Relaxed structures: MgCd2Zn3Se6

One point defect at a time was put into MgCd2Zn3Se6: Zn vacancy (site 3 of 3); Zn-on-Cd antisite (site 1 of 2); O interstitial. The perfect cell has 36 atoms. Its lattice was held, and the atoms relaxed.

MgCd2Zn3Se6 (Cm), relaxed in r2SCAN:
{"group": "Cm", "cell": {"a": 15.44, "b": 4.13, "c": 9.86, "beta": 105.37}, "sites": [["Cd", "2a", 0.1088, 0, 0.2268], ["Cd", "2a", 0.2254, 0.5, 0.9392], ["Mg", "2a", 0.0535, 0, 0.6129], ["Se", "2a", 0.0905, 0.5, 0.0559], ["Se", "2a", 0.155, 0.5, 0.6648], ["Se", "2a", 0.2702, 0, 0.4111], ["Se", "2a", 0.3305, 0, 0.0248], ["Se", "2a", 0.4265, 0.5, 0.7412], ["Se", "2a", 0.476, 0.5, 0.3493], ["Zn", "2a", 0.2823, 0.5, 0.556], ["Zn", "2a", 0.3875, 0, 0.2821], ["Zn", "2a", 0.442, 0, 0.8876]]}

MgCd2Zn3Se6 (Cm), relaxed in PBEsol:
{"group": "Cm", "cell": {"a": 15.35, "b": 4.106, "c": 9.795, "beta": 105.45}, "sites": [["Cd", "2a", 0.1088, 0, 0.2269], ["Cd", "2a", 0.225, 0.5, 0.9394], ["Mg", "2a", 0.0537, 0, 0.6135], ["Se", "2a", 0.0906, 0.5, 0.0564], ["Se", "2a", 0.1562, 0.5, 0.6652], ["Se", "2a", 0.2701, 0, 0.4107], ["Se", "2a", 0.3298, 0, 0.0243], ["Se", "2a", 0.4263, 0.5, 0.7421], ["Se", "2a", 0.4758, 0.5, 0.3482], ["Zn", "2a", 0.2828, 0.5, 0.5555], ["Zn", "2a", 0.3873, 0, 0.2816], ["Zn", "2a", 0.4418, 0, 0.888]]}

A neutral Zn vacancy (site 3 of 3) in MgCd2Zn3Se6 (Cm), 36-atom cell, spin-polarized, relaxed in r2SCAN:
35
Lattice="-2.6208 0 9.5052 -7.7197 -6.1957 -0.0057 7.7197 -6.1957 0.0057" pbc="T T T"
Se 5.017 -8.238 0.233
Se -2.697 -6.196 0.238
Se 5.017 -4.153 0.233
Se 1.244 -10.321 0.543
Se 1.258 -6.196 0.547
Se 1.244 -2.07 0.543
Cd 1.127 -8.254 2.203
Cd -6.645 -6.196 2.164
Cd 1.127 -4.137 2.203
Zn -2.508 -10.315 2.679
Zn -2.466 -6.196 2.684
Zn -2.508 -2.076 2.679
Se -1.281 -8.26 3.316
Se 6.416 -6.196 3.32
Se -1.281 -4.131 3.316
Se 3.11 -8.313 3.916
Se -4.624 -6.196 3.907
Se 3.11 -4.078 3.916
Zn -4.823 -8.272 5.286
Zn -4.823 -4.119 5.286
Mg -0.763 -8.199 5.848
Mg -8.522 -6.196 5.836
Mg -0.763 -4.193 5.848
Se 0.728 -6.196 6.225
Se 0.641 -10.321 6.317
Se 0.641 -2.07 6.317
Se -3.087 -8.26 7.064
Se 4.67 -6.196 7.091
Se -3.087 -4.132 7.064
Zn -3.233 -10.355 8.424
Zn -3.233 -2.036 8.424
Zn -3.22 -6.196 8.453
Cd 0.988 -6.196 8.79
Cd -6.704 -8.273 8.914
Cd -6.704 -4.119 8.914

A neutral Zn vacancy (site 3 of 3) in MgCd2Zn3Se6 (Cm), 36-atom cell, spin-polarized, relaxed in PBEsol (doubtful):
35
Lattice="-2.6113 0 9.4408 -7.6749 -6.1595 -0.001 7.6749 -6.1595 0.001" pbc="T T T"
Se 4.978 -8.186 0.225
Se -2.694 -6.16 0.236
Se 4.978 -4.133 0.225
Se 1.237 -10.261 0.537
Se 1.237 -2.058 0.537
Se 1.248 -6.16 0.553
Cd 1.135 -8.211 2.197
Cd -6.604 -6.16 2.152
Cd 1.135 -4.108 2.197
Zn -2.514 -10.248 2.668
Zn -2.447 -6.16 2.666
Zn -2.514 -2.071 2.668
Se -1.263 -8.213 3.289
Se 6.378 -6.16 3.277
Se -1.263 -4.106 3.289
Se 3.088 -8.217 3.914
Se -4.598 -6.16 3.877
Se 3.088 -4.102 3.914
Zn -4.791 -8.234 5.234
Zn -4.791 -4.085 5.234
Mg -0.749 -8.121 5.832
Mg -8.494 -6.16 5.812
Mg -0.749 -4.198 5.832
Se 0.816 -6.16 6.157
Se 0.645 -10.257 6.27
Se 0.645 -2.062 6.27
Se -3.079 -8.212 7.022
Se 4.583 -6.16 7.008
Se -3.079 -4.107 7.022
Zn -3.228 -10.303 8.363
Zn -3.216 -6.16 8.401
Zn -3.228 -2.016 8.363
Cd 0.95 -6.16 8.72
Cd -6.675 -8.226 8.851
Cd -6.675 -4.093 8.851

A neutral Zn-on-Cd antisite (site 1 of 2) in MgCd2Zn3Se6 (Cm), 36-atom cell, relaxed in r2SCAN:
36
Lattice="-2.6208 0 9.5052 -7.7197 -6.1957 -0.0057 7.7197 -6.1957 0.0057" pbc="T T T"
Se 4.949 -8.15 0.201
Se -2.657 -6.196 0.223
Se 4.949 -4.242 0.201
Se 1.234 -10.329 0.526
Se 1.385 -6.196 0.464
Se 1.234 -2.062 0.526
Cd 1.104 -8.239 2.125
Cd 1.104 -4.152 2.125
Cd -6.632 -6.196 2.153
Zn -2.494 -10.341 2.657
Zn -2.467 -6.196 2.675
Zn -2.494 -2.05 2.657
Se -1.275 -8.266 3.307
Se 6.432 -6.196 3.322
Se -1.275 -4.125 3.307
Se 3.083 -8.251 3.919
Se -4.617 -6.196 3.902
Se 3.083 -4.14 3.919
Zn -4.817 -8.261 5.283
Zn 2.874 -6.196 5.327
Zn -4.817 -4.13 5.283
Mg -0.764 -8.248 5.839
Mg -8.496 -6.196 5.816
Mg -0.764 -4.144 5.839
Se 0.654 -10.327 6.322
Se 0.654 -2.064 6.322
Se 0.672 -6.196 6.496
Se 4.65 -6.196 7.045
Se -3.077 -8.273 7.05
Se -3.077 -4.118 7.05
Zn -3.261 -10.347 8.445
Zn -3.17 -6.196 8.433
Zn -3.261 -2.044 8.445
Cd -6.696 -8.277 8.931
Cd -6.696 -4.115 8.931
Zn 1.024 -6.196 8.953

A neutral Zn-on-Cd antisite (site 1 of 2) in MgCd2Zn3Se6 (Cm), 36-atom cell, relaxed in PBEsol:
36
Lattice="-2.6113 0 9.4408 -7.6749 -6.1595 -0.001 7.6749 -6.1595 0.001" pbc="T T T"
Se 4.914 -8.106 0.196
Se -2.651 -6.16 0.216
Se 4.914 -4.213 0.196
Se 1.229 -10.269 0.526
Se 1.375 -6.16 0.466
Se 1.229 -2.05 0.526
Cd 1.095 -8.192 2.11
Cd -6.595 -6.16 2.143
Cd 1.095 -4.128 2.11
Zn -2.482 -10.28 2.637
Zn -2.482 -2.039 2.637
Zn -2.457 -6.16 2.651
Se -1.27 -8.218 3.272
Se 6.393 -6.16 3.285
Se -1.27 -4.101 3.272
Se 3.062 -8.203 3.887
Se -4.593 -6.16 3.874
Se 3.062 -4.116 3.887
Zn -4.784 -8.213 5.245
Zn -4.784 -4.106 5.245
Zn 2.858 -6.16 5.283
Mg -0.762 -8.198 5.802
Mg -8.449 -6.16 5.788
Mg -0.762 -4.121 5.802
Se 0.662 -10.265 6.281
Se 0.662 -2.054 6.281
Se 0.679 -6.16 6.455
Se -3.068 -8.226 7.011
Se 4.611 -6.16 7.003
Se -3.068 -4.093 7.011
Zn -3.251 -10.286 8.393
Zn -3.161 -6.16 8.38
Zn -3.251 -2.033 8.393
Cd -6.668 -8.228 8.874
Zn 1.01 -6.16 8.895
Cd -6.668 -4.091 8.874

A neutral O interstitial in MgCd2Zn3Se6 (Cm), 36-atom cell, relaxed in r2SCAN:
37
Lattice="-2.6208 0 9.5052 -7.7197 -6.1957 -0.0057 7.7197 -6.1957 0.0057" pbc="T T T"
Se 4.939 -8.309 0.159
Se 4.939 -4.083 0.159
Se -2.694 -6.196 0.266
Se 1.301 -6.196 0.558
Se 1.244 -10.318 0.677
Se 1.244 -2.074 0.677
Cd 1.149 -8.198 2.243
Cd 1.149 -4.193 2.243
Cd -6.553 -6.196 2.303
Zn -2.563 -10.138 2.542
Zn -2.563 -2.253 2.542
Zn -2.442 -6.196 2.711
Se 6.236 -6.196 2.942
Se -1.25 -8.248 3.344
Se -1.25 -4.143 3.344
Se 3.173 -8.288 3.96
Se -4.563 -6.196 4.008
Se 3.173 -4.103 3.96
O 5.759 -6.196 4.669
Zn 3.717 -6.196 5.17
Zn -4.756 -8.271 5.379
Zn -4.756 -4.12 5.379
Mg -0.725 -8.195 5.867
Mg -0.725 -4.196 5.867
Mg -8.508 -6.196 6.157
Se 0.78 -6.196 6.198
Se 0.672 -10.318 6.308
Se 0.672 -2.074 6.308
Se -3.015 -8.253 7.118
Se -3.015 -4.138 7.118
Se 4.667 -6.196 7.414
Zn -3.206 -6.196 8.507
Zn -3.223 -10.239 8.581
Zn -3.223 -2.152 8.581
Cd 1.001 -6.196 8.769
Cd -6.783 -8.2 8.915
Cd -6.783 -4.192 8.915

A neutral O interstitial in MgCd2Zn3Se6 (Cm), 36-atom cell, relaxed in PBEsol:
37
Lattice="-2.6113 0 9.4408 -7.6749 -6.1595 -0.001 7.6749 -6.1595 0.001" pbc="T T T"
Se 4.898 -8.263 0.145
Se 4.898 -4.056 0.145
Se -2.684 -6.16 0.257
Se 1.303 -6.16 0.55
Se 1.235 -10.268 0.68
Se 1.235 -2.051 0.68
Cd 1.141 -8.155 2.218
Cd 1.141 -4.164 2.218
Cd -6.546 -6.16 2.314
Zn -2.557 -10.078 2.522
Zn -2.557 -2.241 2.522
Zn -2.432 -6.16 2.685
Se 6.176 -6.16 2.921
Se -1.242 -8.198 3.312
Se -1.242 -4.121 3.312
Se 3.143 -8.244 3.927
Se 3.143 -4.075 3.927
Se -4.539 -6.16 3.976
O 5.688 -6.16 4.651
Zn 3.632 -6.16 5.157
Zn -4.713 -8.219 5.34
Zn -4.713 -4.1 5.34
Mg -0.699 -8.138 5.83
Mg -0.699 -4.181 5.83
Mg -8.462 -6.16 6.134
Se 0.851 -6.16 6.134
Se 0.687 -10.258 6.263
Se 0.687 -2.061 6.263
Se -2.989 -8.202 7.074
Se -2.989 -4.117 7.074
Se 4.625 -6.16 7.373
Zn -3.212 -10.175 8.529
Zn -3.194 -6.16 8.451
Zn -3.212 -2.144 8.529
Cd 0.99 -6.16 8.702
Cd -6.761 -8.146 8.856
Cd -6.761 -4.174 8.856
